Relaxed structures: Hf4C3N

One point defect at a time was put into Hf4C3N: C vacancy; Hf vacancy (next to 4 C and 2 N). The perfect cell has 32 atoms. Its lattice was held, and the atoms relaxed.

A neutral Hf vacancy (next to 4 C and 2 N) in Hf4C3N (Pm-3m), 32-atom cell, relaxed in PBE (VASP):
{"group": "I4/mmm", "cell": {"a": 9.238, "c": 9.238}, "sites": [["C", "8f", 0.25, 0.25, 0.25], ["C", "8i", 0, 0.26, 0], ["C", "8j", 0, 0.2503, 0.5], ["Hf", "2b", 0, 0, 0.5], ["Hf", "4c", 0, 0.5, 0], ["Hf", "8h", 0.2481, 0.2481, 0], ["Hf", "16n", 0, 0.2457, 0.2466], ["N", "4d", 0, 0.5, 0.25], ["N", "4e", 0, 0, 0.2633]]}
